Relaxed structures: MgZn2O3

The Zn and Mg atoms of MgZn2O3 were arranged in different patterns on the sites that they share. All patterns used one cell of 12 atoms with 6 of these sites, and the atoms and the lattice relaxed.

MgZn2O3 (C2), C2 order with 56% unlike pairs, relaxed in PBE (VASP):
{"group": "C2", "cell": {"a": 10.296, "b": 4.628, "c": 6.523, "beta": 108.13}, "sites": [["Mg", "4c", 0.1662, 0.1663, 0.8321], ["O", "4c", 0.0009, 0.9185, 0.7511], ["O", "4c", 0.1666, 0.4149, 0.5848], ["O", "4c", 0.1688, 0.4166, 0.0807], ["Zn", "2a", 0, 0.6625, 0], ["Zn", "2b", 0, 0.6675, 0.5], ["Zn", "4c", 0.1669, 0.1688, 0.3321]]}

MgZn2O3 (C2), C2 order with 50% unlike pairs, relaxed in PBE (VASP):
{"group": "C2", "cell": {"a": 10.353, "b": 4.619, "c": 6.524, "beta": 108.74}, "sites": [["Mg", "4c", 0.1667, 0.4958, 0.5846], ["O", "2a", 0, 0.2486, 0], ["O", "2b", 0, 0.253, 0.5], ["O", "4c", 0.1668, 0.747, 0.8314], ["O", "4c", 0.1683, 0.7476, 0.3383], ["Zn", "4c", 0.0006, 0.9967, 0.2512], ["Zn", "4c", 0.1668, 0.5021, 0.0845]]}
